Relaxed structures from a DFT study of P on Hf's site in HfO2 (P21/c)

They can include metastable forms and reference structures, such as a clean host or a free molecule. Learned potentials proposed many of the starting structures, and made any amorphous part.

A periodic cell (Hf23O48P, charge +1), relaxed in HSE06:
72
Lattice="5.9776 -5.1817 -5.2301 5.9776 5.1817 -5.2301 3.3847 0 10.4407" pbc="T T T"
O 8.406 0.81 -7.031
Hf 10.187 -0.245 -6.781
Hf 7.371 2.32 -6.36
O 8.964 -1.753 -5.946
O 10.835 1.225 -5.311
O 11.322 -1.29 -5.069
O 6.214 -1.19 -5.149
O 6.514 4.561 -4.551
O 7.99 -3.701 -4.466
O 8.043 1.78 -4.401
Hf 9.825 2.713 -4.191
Hf 9.81 -2.364 -4.144
Hf 4.648 2.826 -4.031
Hf 6.873 0.211 -3.727
Hf 11.994 0.192 -3.736
O 8.595 -0.912 -3.435
O 5.306 1.238 -2.753
O 10.42 1.305 -2.745
O 5.073 -3.759 -2.614
O 5.831 -1.333 -2.549
O 10.943 -1.339 -2.496
O 5.589 3.665 -2.356
O 7.467 -4.512 -2.239
O 12.75 0.967 -1.932
O 7.628 0.849 -1.827
O 2.514 0.891 -1.836
Hf 4.219 -0.24 -1.564
Hf 9.324 -0.24 -1.552
Hf 14.444 -0.071 -1.568
Hf 6.352 -2.841 -1.196
Hf 6.435 2.323 -1.091
O 8.163 -1.825 -0.92
O 3.069 -1.751 -0.803
O 8.138 3.497 -0.843
O 4.863 1.212 -0.112
O 9.962 1.247 -0.143
O 5.404 -1.325 0.074
O 10.445 -1.274 0.082
O 7.269 -3.65 0.556
O 7.183 1.698 0.796
O 12.287 1.674 0.755
Hf 8.859 -2.403 0.992
Hf 8.873 2.802 1.099
P 1.557 0.186 1.477
Hf 5.996 0.203 1.506
Hf 11.077 0.202 1.488
O 2.777 -0.744 1.69
O 7.671 -0.944 1.79
O 12.743 -0.92 1.841
O 7.719 4.289 1.836
O 9.583 -3.856 2.365
O 4.423 1.331 2.491
O 9.536 1.335 2.458
O 4.878 -1.338 2.74
O 9.977 -1.339 2.678
O 10.026 3.873 2.85
O 6.777 0.934 3.36
Hf 3.425 -0.23 3.747
Hf 8.449 -0.21 3.691
Hf 10.639 -2.78 4.029
Hf 5.658 2.412 4.141
Hf 5.572 -2.808 4.152
O 7.187 -1.599 4.448
O 7.467 3.562 4.528
O 8.977 -3.66 4.848
O 4.089 1.248 5.04
O 9.152 1.384 5.096
O 4.453 -1.265 5.372
O 6.363 1.734 6.023
Hf 8.057 -2.43 6.29
Hf 5.192 0.208 6.739
O 6.843 -0.923 7.048

A periodic cell (Hf23O48P, net moment 1 μB), relaxed in HSE06:
72
Lattice="5.9776 -5.1817 -5.2301 5.9776 5.1817 -5.2301 3.3847 0 10.4407" pbc="T T T"
O 8.416 0.848 -7.016
Hf 10.181 -0.212 -6.798
Hf 7.263 2.422 -6.313
O 8.977 -1.746 -5.961
O 10.804 1.271 -5.286
O 6.176 3.875 -5.221
O 6.224 -1.266 -5.111
O 11.333 -1.239 -5.097
O 8.013 -3.589 -4.365
O 8.017 1.779 -4.382
Hf 9.765 2.739 -4.184
Hf 9.828 -2.315 -4.144
Hf 6.848 0.217 -3.72
Hf 12.004 0.219 -3.689
O 8.577 -0.891 -3.422
O 5.303 1.312 -2.751
O 10.411 1.327 -2.727
O 5.183 -3.752 -2.592
O 5.819 -1.295 -2.513
O 10.898 -1.325 -2.508
O 5.681 3.776 -2.438
O 7.655 -4.273 -2.005
O 12.757 0.919 -1.87
O 2.494 0.882 -1.801
O 7.62 0.884 -1.822
Hf 4.208 -0.203 -1.558
Hf 9.311 -0.215 -1.534
Hf 14.495 -0.202 -1.512
Hf 6.337 -2.758 -1.102
Hf 6.423 2.38 -1.129
O 3.052 -1.723 -0.794
O 8.129 -1.744 -0.846
O 8.153 3.524 -0.845
O 4.862 1.266 -0.124
O 9.971 1.268 -0.129
O 5.358 -1.264 0.097
O 10.42 -1.254 0.111
O 7.215 -3.549 0.669
O 7.179 1.732 0.779
O 12.287 1.697 0.777
Hf 8.871 -2.377 1.048
Hf 8.895 2.818 1.078
Hf 6.009 0.246 1.5
Hf 11.095 0.225 1.531
P 1.518 0.413 1.733
O 7.672 -0.908 1.797
O 12.776 -0.886 1.823
O 2.594 -0.709 1.752
O 7.718 4.289 1.821
O 9.579 -3.847 2.419
O 4.419 1.336 2.48
O 9.509 1.347 2.476
O 4.852 -1.342 2.701
O 9.982 -1.335 2.716
O 10.059 3.858 2.67
O 6.734 0.897 3.378
Hf 8.44 -0.213 3.707
Hf 3.476 -0.23 3.774
Hf 5.594 -2.833 4.141
Hf 10.618 -2.796 4.071
Hf 5.606 2.413 4.152
O 7.229 -1.656 4.436
O 7.224 3.558 4.443
O 9.027 -3.783 4.947
O 9.114 1.238 5.094
O 4.024 1.256 5.085
O 4.505 -1.248 5.324
O 6.348 1.729 6.003
Hf 8.067 -2.447 6.306
Hf 8.09 2.889 6.304
Hf 5.196 0.228 6.743
O 6.873 -0.893 7.036

A periodic cell (Hf23O48P, charge -1), relaxed in HSE06:
72
Lattice="5.9776 -5.1817 -5.2301 5.9776 5.1817 -5.2301 3.3847 0 10.4407" pbc="T T T"
O 8.396 0.82 -7.005
Hf 10.182 -0.211 -6.786
Hf 7.257 -2.819 -6.335
Hf 7.261 2.411 -6.317
O 8.981 -1.731 -5.969
O 10.812 1.265 -5.262
O 6.116 3.797 -5.292
O 6.232 -1.282 -5.102
O 11.339 -1.242 -5.088
O 8.09 -3.551 -4.381
O 8.008 1.796 -4.377
Hf 9.752 2.787 -4.167
Hf 9.809 -2.326 -4.141
Hf 6.852 0.214 -3.723
Hf 11.984 0.227 -3.687
O 8.591 -0.867 -3.423
O 5.301 1.287 -2.758
O 10.401 1.352 -2.718
O 5.103 -3.717 -2.542
O 5.838 -1.304 -2.511
O 10.887 -1.306 -2.496
O 5.622 3.73 -2.42
O 7.694 -4.225 -2.017
O 12.747 0.93 -1.871
O 2.508 0.873 -1.812
O 7.617 0.889 -1.823
Hf 4.222 -0.217 -1.554
Hf 9.304 -0.209 -1.528
Hf 14.482 -0.208 -1.521
Hf 6.364 -2.797 -1.112
Hf 6.418 2.376 -1.124
O 8.146 3.525 -0.851
O 3.046 -1.728 -0.802
O 8.127 -1.718 -0.826
O 4.877 1.26 -0.129
O 9.969 1.27 -0.127
O 5.361 -1.269 0.096
O 10.419 -1.253 0.12
O 7.222 -3.553 0.681
O 7.189 1.724 0.78
O 12.279 1.702 0.785
Hf 8.879 -2.383 1.053
Hf 8.896 2.826 1.067
Hf 6.015 0.239 1.507
Hf 11.094 0.221 1.535
P 1.435 0.386 1.659
O 7.682 -0.912 1.804
O 12.774 -0.876 1.815
O 2.709 -0.654 1.754
O 7.708 4.285 1.825
O 9.59 -3.859 2.417
O 4.471 1.364 2.486
O 9.507 1.352 2.475
O 9.989 -1.351 2.724
O 4.9 -1.328 2.718
O 10.067 3.857 2.652
O 6.762 0.904 3.383
Hf 3.441 -0.206 3.733
Hf 8.45 -0.23 3.712
Hf 5.586 -2.816 4.142
Hf 5.599 2.407 4.142
O 7.23 -1.654 4.446
O 7.173 3.59 4.453
O 9.01 -3.784 4.927
O 9.117 1.205 5.098
O 4.022 1.264 5.08
O 4.494 -1.242 5.316
O 6.349 1.721 5.999
Hf 8.075 -2.458 6.313
Hf 8.073 2.878 6.303
Hf 5.194 0.217 6.734
O 6.88 -0.902 7.036

A periodic cell (Hf23O48P, charge +1), relaxed in DD-RSH-CAM:
72
Lattice="5.9776 -5.1817 -5.2301 5.9776 5.1817 -5.2301 3.3847 0 10.4407" pbc="T T T"
O 8.412 0.817 -7.047
Hf 10.183 -0.241 -6.78
Hf 7.375 2.318 -6.365
O 8.957 -1.748 -5.932
O 10.843 1.231 -5.309
O 11.313 -1.29 -5.062
O 6.203 -1.189 -5.145
O 8.005 -3.723 -4.473
O 6.526 4.575 -4.526
O 8.057 1.758 -4.422
Hf 9.821 2.711 -4.192
Hf 9.81 -2.364 -4.143
Hf 4.642 2.82 -4.025
Hf 6.874 0.209 -3.727
Hf 11.996 0.191 -3.738
O 8.588 -0.925 -3.419
O 5.313 1.234 -2.756
O 10.43 1.303 -2.75
O 5.071 -3.75 -2.604
O 5.819 -1.329 -2.546
O 10.935 -1.338 -2.49
O 7.473 -4.507 -2.256
O 5.566 3.654 -2.345
O 2.52 0.903 -1.853
O 12.755 0.976 -1.946
O 7.636 0.861 -1.842
Hf 4.215 -0.237 -1.566
Hf 9.322 -0.238 -1.553
Hf 14.441 -0.065 -1.572
Hf 6.348 -2.835 -1.195
Hf 6.435 2.323 -1.093
O 8.152 -1.809 -0.901
O 3.065 -1.745 -0.794
O 8.131 3.504 -0.832
O 4.874 1.213 -0.115
O 9.973 1.248 -0.148
O 5.393 -1.329 0.077
O 10.436 -1.277 0.085
O 7.272 -3.655 0.545
O 12.294 1.663 0.74
O 7.191 1.689 0.782
Hf 8.856 -2.405 0.993
Hf 8.871 2.801 1.098
P 1.572 0.187 1.48
Hf 5.999 0.203 1.505
Hf 11.08 0.198 1.485
O 2.772 -0.744 1.696
O 7.666 -0.95 1.802
O 7.713 4.281 1.846
O 12.735 -0.931 1.854
O 9.59 -3.857 2.361
O 4.432 1.327 2.487
O 9.546 1.332 2.451
O 4.87 -1.338 2.742
O 9.97 -1.336 2.684
O 10.017 3.874 2.856
O 6.782 0.942 3.348
Hf 3.426 -0.233 3.747
Hf 8.446 -0.209 3.694
Hf 10.639 -2.779 4.029
Hf 5.575 -2.806 4.15
Hf 5.661 2.413 4.142
O 7.183 -1.594 4.457
O 7.469 3.575 4.543
O 8.982 -3.655 4.842
O 4.095 1.249 5.032
O 9.162 1.39 5.092
O 4.443 -1.265 5.374
O 6.367 1.725 6.009
Hf 8.052 -2.432 6.288
Hf 5.193 0.207 6.736
O 6.834 -0.932 7.059

A periodic cell (Hf23O48P, net moment 1 μB), relaxed in DD-RSH-CAM:
72
Lattice="5.9776 -5.1817 -5.2301 5.9776 5.1817 -5.2301 3.3847 0 10.4407" pbc="T T T"
O 8.424 0.854 -7.032
Hf 10.18 -0.208 -6.796
Hf 7.267 2.419 -6.315
O 8.972 -1.742 -5.951
O 10.814 1.278 -5.283
O 6.156 3.853 -5.236
O 6.216 -1.269 -5.108
O 11.326 -1.238 -5.093
O 8.027 -3.6 -4.372
O 8.025 1.767 -4.397
Hf 9.765 2.737 -4.186
Hf 9.827 -2.314 -4.144
Hf 6.852 0.211 -3.719
Hf 12.01 0.217 -3.691
O 8.574 -0.9 -3.409
O 5.314 1.307 -2.751
O 10.422 1.324 -2.73
O 5.187 -3.745 -2.584
O 5.809 -1.291 -2.508
O 10.889 -1.323 -2.505
O 5.662 3.766 -2.43
O 7.665 -4.259 -2.017
O 12.761 0.929 -1.882
O 2.499 0.892 -1.814
O 7.627 0.897 -1.837
Hf 4.204 -0.201 -1.557
Hf 9.305 -0.212 -1.535
Hf 14.488 -0.201 -1.515
Hf 6.339 -2.751 -1.097
Hf 6.426 2.382 -1.126
O 3.047 -1.716 -0.783
O 8.121 -1.729 -0.831
O 8.149 3.534 -0.837
O 4.872 1.268 -0.125
O 9.982 1.269 -0.133
O 5.35 -1.265 0.099
O 10.411 -1.256 0.112
O 7.22 -3.558 0.658
O 7.186 1.722 0.768
O 12.296 1.686 0.763
Hf 8.865 -2.38 1.047
Hf 8.891 2.815 1.075
Hf 6.014 0.244 1.501
Hf 11.097 0.224 1.531
P 1.538 0.424 1.737
O 7.666 -0.917 1.81
O 12.77 -0.893 1.833
O 2.59 -0.704 1.76
O 7.712 4.277 1.834
O 9.588 -3.845 2.417
O 4.428 1.333 2.476
O 9.516 1.347 2.472
O 4.841 -1.341 2.703
O 9.975 -1.334 2.717
O 10.049 3.86 2.671
O 6.742 0.906 3.368
Hf 8.437 -0.213 3.707
Hf 3.476 -0.228 3.778
Hf 5.597 -2.828 4.139
Hf 10.618 -2.792 4.072
Hf 5.607 2.411 4.153
O 7.225 -1.65 4.447
O 7.209 3.571 4.459
O 9.033 -3.78 4.94
O 9.126 1.232 5.092
O 4.032 1.257 5.082
O 4.495 -1.249 5.326
O 6.353 1.718 5.992
Hf 8.066 -2.446 6.305
Hf 8.083 2.881 6.306
Hf 5.195 0.225 6.742
O 6.864 -0.901 7.05

A periodic cell (Hf23O48P, charge -1), relaxed in DD-RSH-CAM:
72
Lattice="5.9776 -5.1817 -5.2301 5.9776 5.1817 -5.2301 3.3847 0 10.4407" pbc="T T T"
O 8.402 0.829 -7.019
Hf 10.179 -0.207 -6.789
Hf 7.261 -2.816 -6.334
Hf 7.264 2.411 -6.318
O 8.976 -1.723 -5.957
O 10.823 1.269 -5.263
O 6.103 3.784 -5.301
O 6.223 -1.283 -5.097
O 11.329 -1.244 -5.083
O 8.099 -3.561 -4.389
O 8.016 1.785 -4.391
Hf 9.75 2.784 -4.169
Hf 9.805 -2.327 -4.14
Hf 6.855 0.211 -3.72
Hf 11.988 0.225 -3.687
O 8.585 -0.875 -3.41
O 5.31 1.284 -2.76
O 10.412 1.351 -2.722
O 5.109 -3.712 -2.539
O 5.827 -1.3 -2.507
O 10.879 -1.304 -2.493
O 5.606 3.72 -2.41
O 7.701 -4.215 -2.029
O 12.752 0.938 -1.883
O 2.513 0.882 -1.823
O 7.623 0.898 -1.834
Hf 4.217 -0.213 -1.554
Hf 9.301 -0.206 -1.528
Hf 14.475 -0.207 -1.52
Hf 6.366 -2.791 -1.111
Hf 6.421 2.377 -1.122
O 3.04 -1.718 -0.79
O 8.121 -1.709 -0.814
O 8.142 3.532 -0.84
O 4.887 1.262 -0.13
O 9.978 1.273 -0.131
O 5.352 -1.269 0.098
O 10.408 -1.255 0.122
O 7.227 -3.56 0.67
O 7.195 1.716 0.769
O 12.284 1.693 0.773
Hf 8.875 -2.385 1.053
Hf 8.891 2.823 1.067
Hf 6.02 0.236 1.508
Hf 11.098 0.218 1.533
P 1.449 0.387 1.662
O 7.677 -0.92 1.815
O 12.767 -0.885 1.825
O 2.708 -0.655 1.765
O 7.703 4.277 1.836
O 9.598 -3.859 2.414
O 9.517 1.349 2.47
O 4.482 1.362 2.483
O 4.89 -1.326 2.723
O 9.98 -1.35 2.728
O 10.056 3.859 2.654
O 6.768 0.912 3.372
Hf 3.438 -0.203 3.735
Hf 8.446 -0.229 3.711
Hf 5.591 -2.814 4.142
Hf 5.602 2.409 4.142
O 7.225 -1.647 4.457
O 7.165 3.596 4.463
O 9.016 -3.778 4.918
O 9.129 1.201 5.094
O 4.031 1.266 5.076
O 4.484 -1.243 5.318
O 6.354 1.71 5.987
Hf 8.07 -2.461 6.313
Hf 8.068 2.875 6.302
Hf 5.196 0.215 6.735
O 6.874 -0.91 7.049
